Relaxed structures: CsHBrI

In CsHBrI, every Cs atom was replaced by Li, Rb or Ag. Each began in the structure of CsHBrI, and the atoms and the lattice relaxed within its symmetry.

CsHBrI (Pm), relaxed in MS0 (VASP) (doubtful: it relaxed to a cell whose proportions differ from the given one's by over 8%):
{"group": "Pm", "cell": {"a": 5.838, "b": 5.116, "c": 6.257, "beta": 100.91}, "sites": [["Br", "1b", 0.0319, 0.5, 0.6032], ["Cs", "1a", 0.0321, 0, 0.0832], ["H", "1b", 0.8152, 0.5, 0.4335], ["I", "1b", 0.5353, 0.5, 0.1146]]}

LiHBrI (Pm), unstable to distortion according to a learned potential, relaxed in PBEsol (VASP):
{"group": "Pm", "cell": {"a": 4.081, "b": 3.93, "c": 6.472, "beta": 96.94}, "sites": [["Br", "1b", 0.0583, 0.5, 0.6605], ["H", "1b", 0.8191, 0.5, 0.458], ["I", "1b", 0.5493, 0.5, 0.1414], ["Li", "1a", 0.9877, 0, 0.9746]]}

RbHBrI (Pm), relaxed in PBEsol (VASP):
{"group": "Pm", "cell": {"a": 5.136, "b": 4.852, "c": 6.681, "beta": 102.83}, "sites": [["Br", "1b", 0.0489, 0.5, 0.638], ["H", "1b", 0.8202, 0.5, 0.4412], ["I", "1b", 0.545, 0.5, 0.1496], ["Rb", "1a", 0.0005, 0, 0.0057]]}

RbHBrI (Pm), relaxed in MS0 (VASP):
{"group": "Pm", "cell": {"a": 5.171, "b": 4.951, "c": 6.982, "beta": 102.56}, "sites": [["Br", "1b", 0.0456, 0.5, 0.6328], ["H", "1b", 0.8331, 0.5, 0.4538], ["I", "1b", 0.5379, 0.5, 0.1384], ["Rb", "1a", 0.9979, 0, 0.0095]]}

AgHBrI (Pm), unstable to distortion according to a learned potential, relaxed in PBEsol (VASP):
{"group": "Pm", "cell": {"a": 4.079, "b": 3.963, "c": 6.591, "beta": 96.23}, "sites": [["Ag", "1a", 0.0069, 0, 0.0005], ["Br", "1b", 0.0522, 0.5, 0.6484], ["H", "1b", 0.8138, 0.5, 0.4577], ["I", "1b", 0.5416, 0.5, 0.1279]]}

AgHBrI (Pm), unstable to distortion according to a learned potential, relaxed in MS0 (VASP):
{"group": "Pm", "cell": {"a": 4.122, "b": 4.115, "c": 7.453, "beta": 96.5}, "sites": [["Ag", "1a", 0.0346, 0, 0.0651], ["Br", "1b", 0.0515, 0.5, 0.6112], ["H", "1b", 0.7891, 0.5, 0.4684], ["I", "1b", 0.5393, 0.5, 0.0897]]}

RbHBrI (Pm), held on the lattice of CsHBrI, relaxed in r2SCAN (our DFT code):
{"group": "Pm", "cell": {"a": 5.843, "b": 4.988, "c": 6.068, "beta": 100.71}, "sites": [["Br", "1b", 0.6024, 0.5, 0.0246], ["H", "1b", 0.4144, 0.5, 0.7993], ["I", "1b", 0.1222, 0.5, 0.5447], ["Rb", "1a", 0.0955, 0, 0.0459]]}

RbHBrI (Pm), held on the lattice of CsHBrI, relaxed in PBEsol (VASP):
{"group": "Pm", "cell": {"a": 5.662, "b": 4.889, "c": 6.024, "beta": 101.02}, "sites": [["Br", "1b", 0.6085, 0.5, 0.0296], ["H", "1b", 0.4086, 0.5, 0.7917], ["I", "1b", 0.1198, 0.5, 0.5445], ["Rb", "1a", 0.0976, 0, 0.0487]]}

RbHBrI (Pm), held on the lattice of CsHBrI, relaxed in MS0 (VASP) (doubtful: it relaxed to a cell whose proportions differ from the given one's by over 8%):
{"group": "Pm", "cell": {"a": 5.837, "b": 5.116, "c": 6.26, "beta": 100.89}, "sites": [["Br", "1b", 0.0281, 0.5, 0.6126], ["H", "1b", 0.8138, 0.5, 0.4411], ["I", "1b", 0.539, 0.5, 0.1142], ["Rb", "1a", 0.0336, 0, 0.0666]]}
